Relaxed structures: Ta2AlC

Hydrostatic pressure was applied to Ta2AlC. The atoms and the lattice relaxed at each pressure.

Ta2AlC (P63/mmc), relaxed in HSE12s+SOC:
{"group": "P6_3/mmc", "cell": {"a": 3.072, "c": 13.881}, "sites": [["Al", "2c", "1/3", "2/3", 0.25], ["C", "2a", 0, 0, 0], ["Ta", "4f", "1/3", "2/3", 0.5894]]}

Ta2AlC (P63/mmc), at 5 GPa, relaxed in r2SCAN:
{"group": "P6_3/mmc", "cell": {"a": 3.052, "c": 13.822}, "sites": [["Al", "2c", "1/3", "2/3", 0.25], ["C", "2a", 0, 0, 0], ["Ta", "4f", "1/3", "2/3", 0.5911]]}

Ta2AlC (P63/mmc), at 5 GPa, relaxed in PBEsol:
{"group": "P6_3/mmc", "cell": {"a": 3.044, "c": 13.749}, "sites": [["Al", "2c", "1/3", "2/3", 0.25], ["C", "2a", 0, 0, 0], ["Ta", "4f", "1/3", "2/3", 0.5907]]}

Ta2AlC (P63/mmc), at 5 GPa, relaxed in r2SCAN+SOC:
{"group": "P6_3/mmc", "cell": {"a": 3.049, "c": 13.824}, "sites": [["Al", "2c", "1/3", "2/3", 0.25], ["C", "2a", 0, 0, 0], ["Ta", "4f", "1/3", "2/3", 0.5911]]}

Ta2AlC (P63/mmc), at 5 GPa, relaxed in HSE06:
{"group": "P6_3/mmc", "cell": {"a": 3.054, "c": 13.777}, "sites": [["Al", "2c", "1/3", "2/3", 0.25], ["C", "2a", 0, 0, 0], ["Ta", "4f", "1/3", "2/3", 0.5902]]}

Ta2AlC (P63/mmc), at 5 GPa, relaxed in HSE12s+SOC:
{"group": "P6_3/mmc", "cell": {"a": 3.049, "c": 13.773}, "sites": [["Al", "2c", "1/3", "2/3", 0.25], ["C", "2a", 0, 0, 0], ["Ta", "4f", "1/3", "2/3", 0.5901]]}

Ta2AlC (P63/mmc), at 10 GPa, relaxed in r2SCAN:
{"group": "P6_3/mmc", "cell": {"a": 3.031, "c": 13.725}, "sites": [["Al", "2c", "1/3", "2/3", 0.25], ["C", "2a", 0, 0, 0], ["Ta", "4f", "1/3", "2/3", 0.5917]]}

Ta2AlC (P63/mmc), at 10 GPa, relaxed in PBEsol:
{"group": "P6_3/mmc", "cell": {"a": 3.022, "c": 13.652}, "sites": [["Al", "2c", "1/3", "2/3", 0.25], ["C", "2a", 0, 0, 0], ["Ta", "4f", "1/3", "2/3", 0.5914]]}

Ta2AlC (P63/mmc), at 10 GPa, relaxed in r2SCAN+SOC:
{"group": "P6_3/mmc", "cell": {"a": 3.028, "c": 13.726}, "sites": [["Al", "2c", "1/3", "2/3", 0.25], ["C", "2a", 0, 0, 0], ["Ta", "4f", "1/3", "2/3", 0.5917]]}

Ta2AlC (P63/mmc), at 10 GPa, relaxed in HSE06:
{"group": "P6_3/mmc", "cell": {"a": 3.034, "c": 13.679}, "sites": [["Al", "2c", "1/3", "2/3", 0.25], ["C", "2a", 0, 0, 0], ["Ta", "4f", "1/3", "2/3", 0.5908]]}

Ta2AlC (P63/mmc), at 10 GPa, relaxed in HSE12s+SOC:
{"group": "P6_3/mmc", "cell": {"a": 3.029, "c": 13.678}, "sites": [["Al", "2c", "1/3", "2/3", 0.25], ["C", "2a", 0, 0, 0], ["Ta", "4f", "1/3", "2/3", 0.5907]]}

Ta2AlC (P63/mmc), at 15 GPa, relaxed in r2SCAN:
{"group": "P6_3/mmc", "cell": {"a": 3.012, "c": 13.635}, "sites": [["Al", "2c", "1/3", "2/3", 0.25], ["C", "2a", 0, 0, 0], ["Ta", "4f", "1/3", "2/3", 0.5922]]}

Ta2AlC (P63/mmc), at 15 GPa, relaxed in PBEsol:
{"group": "P6_3/mmc", "cell": {"a": 3.003, "c": 13.564}, "sites": [["Al", "2c", "1/3", "2/3", 0.25], ["C", "2a", 0, 0, 0], ["Ta", "4f", "1/3", "2/3", 0.5919]]}

Ta2AlC (P63/mmc), at 15 GPa, relaxed in r2SCAN+SOC:
{"group": "P6_3/mmc", "cell": {"a": 3.009, "c": 13.638}, "sites": [["Al", "2c", "1/3", "2/3", 0.25], ["C", "2a", 0, 0, 0], ["Ta", "4f", "1/3", "2/3", 0.5922]]}

Ta2AlC (P63/mmc), at 15 GPa, relaxed in HSE06:
{"group": "P6_3/mmc", "cell": {"a": 3.015, "c": 13.591}, "sites": [["Al", "2c", "1/3", "2/3", 0.25], ["C", "2a", 0, 0, 0], ["Ta", "4f", "1/3", "2/3", 0.5913]]}

Ta2AlC (P63/mmc), at 15 GPa, relaxed in HSE12s+SOC:
{"group": "P6_3/mmc", "cell": {"a": 3.011, "c": 13.591}, "sites": [["Al", "2c", "1/3", "2/3", 0.25], ["C", "2a", 0, 0, 0], ["Ta", "4f", "1/3", "2/3", 0.5912]]}
